Monoclinic Y4N2S2Se from first principles

The starting structure is a calculated one, made by putting other elements into a structure from the Materials Project or the Crystallography Open Database and relaxing it with the learned potential PET-OMat.

Our DFT code relaxed the cell in HSE06, with our DFT code's soft PAW datasets, plane waves to 420 eV, Gaussian smearing of 0.02 eV. A copy was also relaxed with r2SCAN (our DFT code) and the machine-learned potential PET-MAD-S 1.6+D3(BJ).

Computing times, on virtual CPUs of a shared AMD EPYC server
Method | k-points | One run
HSE06 (our DFT code) | 7×7×7 | 2 min on 8 CPUs
r2SCAN (our DFT code) | 7×7×7 | 2.3 min on 1 CPU
r2SCAN (our DFT code, second run) | 7×7×7 | 67 s on 1 CPU
mBEEF (VASP) | 7×7×7 | not given
HISS (our DFT code) | 4×4×4 | 70 s on 2 CPUs
PET-MAD-S 1.6+D3(BJ) | n/a | under 1 s on 1 CPU
One run is the wall time to compute the 9-atom cell from scratch, at fixed geometry with those k-points, plus any analysis of its bands, orbitals and charges, which differs between methods. Semilocal runs correct the energies, forces and stresses of HISS (our DFT code) for a coarse k-mesh, and a single run's time leaves them out.

The formation energy's elemental references include the S8 molecule.

Property | Method and value
Band gap (eV) | HSE06 gives 2.28, r2SCAN gives 1.72
Formation energy (eV/atom) | HSE06 gives −2.102, r2SCAN gives −2.204, PET-MAD-S 1.6+D3(BJ) gives −2.259
Volume per atom (Å³) | HSE06 gives 21.74, r2SCAN gives 21.87, PET-MAD-S 1.6+D3(BJ) gives 21.67
Bulk modulus (GPa) | PET-MAD-S 1.6+D3(BJ) gives 74
Harmonic-mean electron mass (m_e) | r2SCAN gives 1.143
Harmonic-mean hole mass (m_e) | r2SCAN gives 0.63

In HSE06 the gap is indirect.

At 0 K, PBEsol in our DFT code finds no imaginary vibration at the zone centre.

data_Y4N2S2Se
_symmetry_space_group_name_H-M 'C2/m'
_symmetry_Int_Tables_number 12
_cell_length_a 12.967
_cell_length_b 3.843
_cell_length_c 10.006
_cell_angle_alpha 90
_cell_angle_beta 128.29
_cell_angle_gamma 90
loop_
_atom_site_label
_atom_site_fract_x
_atom_site_fract_y
_atom_site_fract_z
N1 0.3564 0 0.6364
S1 0.1757 0 0.7838
Se1 0 0 0
Y1 0.2406 0 0.3554
Y2 0.4378 0 0.1549